Relaxed structures: Pb5SnO6

In a sheet of Pb5SnO6, every Pb atom was replaced by Ge, Sr, Cd or Ba. Each began in the structure of Pb5SnO6, and the atoms and the in-plane lattice relaxed within its symmetry.

A sheet of Pb5SnO6, relaxed in PBE:
12
Lattice="4.1815 0 0 0 11.5448 0 0 0 15.4107" pbc="T T F"
Pb 2.091 0.065 6.483
Pb 2.091 7.631 6.483
Sn 2.091 3.848 6.592
O 0 0.049 7.611
O 0 3.848 7.576
O 0 7.648 7.611
O 2.091 9.621 7.72
O 2.091 2.022 7.81
O 2.091 5.674 7.81
Pb 0 1.956 8.918
Pb 0 5.74 8.918
Pb 0 9.621 8.852

A sheet of Ge5SnO6, unstable to distortion according to a learned potential, relaxed in PBE:
12
Lattice="4.1823 0 0 0 9.5147 0 0 0 15.0691" pbc="T T F"
Sn 2.091 3.172 6.318
Ge 2.091 6.388 6.552
Ge 2.091 9.47 6.552
O 0 3.172 7.313
O 0 6.374 7.32
O 0 9.484 7.32
O 2.091 1.5 7.765
O 2.091 4.843 7.765
O 2.091 7.929 7.816
Ge 0 1.559 8.55
Ge 0 4.784 8.55
Ge 0 7.929 8.583

A sheet of Sr5SnO6, relaxed in PBE:
12
Lattice="4.7034 0 0 0 12.5197 0 0 0 15.4647" pbc="T T F"
Sr 2.352 0.32 6.828
Sr 2.352 8.027 6.828
Sn 2.352 4.173 7.086
O 2.352 10.433 7.329
O 0 0.243 7.465
O 0 8.103 7.465
O 0 4.173 7.602
Sr 0 10.433 7.997
O 2.352 2.387 8.3
O 2.352 5.959 8.3
Sr 0 2.188 8.787
Sr 0 6.158 8.787

A sheet of Cd5SnO6, relaxed in PBE:
12
Lattice="4.4169 0 0 0 12.5109 0 0 0 15.2625" pbc="T T F"
Sn 2.208 4.17 6.253
O 0 4.17 6.95
O 2.208 2.373 7.549
O 2.208 5.968 7.549
O 2.208 10.426 7.46
Cd 2.208 0.123 7.662
Cd 2.208 8.217 7.662
Cd 0 2.293 8.025
Cd 0 6.047 8.025
Cd 0 10.426 7.995
O 0 0.105 8.216
O 0 8.235 8.216

A sheet of Ba5SnO6, unstable to distortion according to a learned potential, relaxed in PBE:
12
Lattice="4.7783 0 0 0 12.668 0 0 0 15.6142" pbc="T T F"
Ba 2.389 0.313 6.656
Ba 2.389 8.132 6.656
Sn 2.389 4.223 7.037
O 2.389 10.557 7.497
O 0 0.227 7.584
O 0 4.223 7.627
O 0 8.219 7.584
O 2.389 2.456 8.242
O 2.389 5.989 8.242
Ba 0 10.557 8.49
Ba 0 2.231 9.029
Ba 0 6.214 9.029

A sheet of Ba5SnO6, held on the lattice of Pb5SnO6, relaxed in PBE:
12
Lattice="4.1799 0 0 0 11.5489 0 0 0 15.4107" pbc="T T F"
Ba 2.09 0.403 6.213
Ba 2.09 7.296 6.213
Sn 2.09 3.85 6.964
O 2.09 9.624 7.085
O 0 0.254 7.441
O 0 7.445 7.441
O 0 3.85 7.76
O 2.09 2.134 8.167
O 2.09 5.565 8.167
Ba 0 9.624 8.448
Ba 0 1.856 9.242
Ba 0 5.843 9.242
